Relaxed structures: Hf3ZrSe8

One point defect at a time was put into Hf3ZrSe8: Se vacancy (site 4 of 4); Hf vacancy (site 1 of 3); Hf vacancy (site 3 of 3). The perfect cell has 24 atoms. Its lattice was held, and the atoms relaxed.

A neutral Se vacancy (site 4 of 4) in Hf3ZrSe8 (P2/m), 24-atom cell, spin-polarized, relaxed in PBE+D3(BJ) (VASP):
23
Lattice="-6.4373 3.7244 -0.0023 6.4373 3.7244 0.0023 -0.0043 -3.7244 -12.1383" pbc="T T T"
Hf -0.004 0 -12.131
Zr -3.223 1.86 -12.131
Zr 3.214 1.864 -12.129
Se -1.055 -1.87 -10.549
Se -4.322 0 -10.545
Se 2.123 0 -10.524
Se -1.055 1.87 -10.549
Se -2.147 3.724 -7.694
Se -2.169 0 -7.625
Se -5.359 1.847 -7.628
Se 1.079 1.877 -7.625
Hf -0.001 0 -6.054
Hf 3.243 1.816 -6.098
Hf -3.194 1.908 -6.1
Hf -0.049 3.724 -6.095
Se 2.166 0 -4.477
Se 5.353 1.844 -4.476
Se -1.084 1.88 -4.478
Se 1.061 1.874 -1.596
Se -2.132 3.724 -1.59
Se 4.294 3.724 -1.6
Se 1.061 5.575 -1.596
Hf 0 0 -0.023

A neutral Hf vacancy (site 1 of 3) in Hf3ZrSe8 (P2/m), 24-atom cell, spin-polarized, relaxed in PBE+D3(BJ) (VASP):
{"group": "C2/m", "cell": {"a": 12.875, "b": 7.449, "c": 13.736, "beta": 117.91}, "sites": [["Hf", "2b", 0, 0.5, 0], ["Hf", "4h", 0, 0.2501, 0.5], ["Hf", "4i", 0.2495, 0.5, 0.4991], ["Se", "4i", 0.017, 0.5, 0.3681], ["Se", "4i", 0.0185, 0, 0.3699], ["Se", "4i", 0.2229, 0, 0.123], ["Se", "4i", 0.2323, 0.5, 0.1335], ["Se", "8j", 0.0193, 0.251, 0.8745], ["Se", "8j", 0.2319, 0.2511, 0.6304], ["Zr", "4e", 0.25, 0.25, 0]]}

A neutral Hf vacancy (site 3 of 3) in Hf3ZrSe8 (P2/m), 24-atom cell, spin-polarized, relaxed in PBE+D3(BJ) (VASP):
{"group": "C2/m", "cell": {"a": 12.875, "b": 7.449, "c": 13.736, "beta": 117.91}, "sites": [["Hf", "2d", 0, 0.5, 0.5], ["Hf", "4f", 0.25, 0.25, 0.5], ["Hf", "4g", 0, 0.25, 0], ["Se", "4i", 0.0153, 0.5, 0.8672], ["Se", "4i", 0.017, 0, 0.8692], ["Se", "4i", 0.2248, 0, 0.622], ["Se", "4i", 0.2328, 0.5, 0.6322], ["Se", "8j", 0.0214, 0.2507, 0.3756], ["Se", "8j", 0.2314, 0.2512, 0.1319], ["Zr", "4i", 0.2494, 0.5, 0.9989]]}
